Relaxed structures: CuAl7

One point defect at a time was put into CuAl7: Al vacancy (site 2 of 4); Cu-on-Al antisite (site 2 of 4); Cu-on-Al antisite (site 3 of 4). The perfect cell has 32 atoms. Its lattice was held, and the atoms relaxed.

CuAl7 (C2/m), relaxed in PBEsol (VASP):
{"group": "C2/m", "cell": {"a": 9.698, "b": 5.623, "c": 4.801, "beta": 109.24}, "sites": [["Al", "2b", 0, 0.5, 0], ["Al", "4e", 0.25, 0.25, 0], ["Al", "4h", 0, 0.2459, 0.5], ["Al", "4i", 0.2458, 0, 0.4873], ["Cu", "2a", 0, 0, 0]]}

A neutral Al vacancy (site 2 of 4) in CuAl7 (C2/m), 32-atom cell, relaxed in PBEsol (VASP):
31
Lattice="1.5992 5.6231 -4.5266 -1.5992 5.6231 4.5266 9.6981 0 0.0364" pbc="T T T"
Al 6.423 5.623 -4.501
Al 0.914 4.267 -2.318
Al 0.914 6.98 -2.318
Al 5.609 4.219 -2.247
Al 8.123 5.623 -2.188
Al 5.609 7.027 -2.247
Al 3.246 2.797 -2.143
Al 3.246 8.45 -2.143
Al 7.292 1.405 0.011
Cu 4.864 2.832 0.015
Al 9.694 2.862 0.003
Al 2.437 4.231 0.006
Al 7.262 4.218 0.023
Cu 0.055 5.623 -0.039
Al 4.829 5.623 -0.013
Al 2.437 7.016 0.006
Al 7.262 7.028 0.023
Cu 4.864 8.415 0.015
Al 9.694 8.384 0.003
Al 7.292 9.842 0.011
Al 2.32 1.359 0.126
Al 2.32 9.887 0.126
Al 6.461 2.781 2.223
Al 6.461 8.466 2.223
Al 4.061 4.195 2.287
Al 8.891 4.236 2.304
Al 1.593 5.623 2.256
Al 6.488 5.623 2.316
Al 8.891 7.01 2.304
Al 4.061 7.051 2.287
Cu 8.05 5.623 4.521

A neutral Cu-on-Al antisite (site 2 of 4) in CuAl7 (C2/m), 32-atom cell, relaxed in PBEsol (VASP):
32
Lattice="1.5992 5.6231 -4.5266 -1.5992 5.6231 4.5266 9.6981 0 0.0364" pbc="T T T"
Al 0.889 4.266 -2.313
Cu 3.244 5.623 -2.255
Al 0.889 6.98 -2.313
Al 3.246 2.826 -2.173
Al 5.625 4.222 -2.247
Al 8.128 5.623 -2.176
Al 5.625 7.024 -2.247
Al 3.246 8.421 -2.173
Al 7.291 1.403 0.023
Cu 4.83 2.769 0.035
Al 9.699 2.879 0.007
Al 2.435 4.229 -0.005
Al 7.247 4.218 0.02
Al 4.824 5.623 -0.004
Cu 9.689 5.623 0.049
Al 2.435 7.018 -0.005
Al 7.247 7.028 0.02
Al 9.699 8.367 0.007
Cu 4.83 8.478 0.035
Al 7.291 9.843 0.023
Al 2.36 1.379 0.074
Al 2.36 9.867 0.074
Al 6.462 2.796 2.23
Al 1.601 5.623 2.229
Al 6.462 8.45 2.23
Al -0.803 4.228 2.273
Al 4.051 4.186 2.273
Al 6.484 5.623 2.326
Al -0.803 7.019 2.273
Al 4.051 7.061 2.273
Al 3.253 5.623 4.54
Cu 8.082 5.623 4.53

A neutral Cu-on-Al antisite (site 3 of 4) in CuAl7 (C2/m), 32-atom cell, relaxed in PBEsol (VASP):
{"group": "C2/m", "cell": {"a": 9.602, "b": 11.246, "c": 9.698, "beta": 109.24}, "sites": [["Al", "2d", 0, 0.5, 0.5], ["Al", "4g", 0, 0.2471, 0], ["Al", "4i", 0.2413, 0, 0.2439], ["Al", "4i", 0.2453, 0.5, 0.2487], ["Al", "8j", 0.0005, 0.3746, 0.2505], ["Al", "8j", 0.0032, 0.1236, 0.7429], ["Al", "8j", 0.2428, 0.1252, 0.5008], ["Al", "8j", 0.2466, 0.253, 0.7461], ["Al", "8j", 0.2494, 0.377, 0.0018], ["Cu", "2a", 0, 0, 0], ["Cu", "2b", 0, 0.5, 0], ["Cu", "2c", 0, 0, 0.5], ["Cu", "4h", 0, 0.2533, 0.5]]}
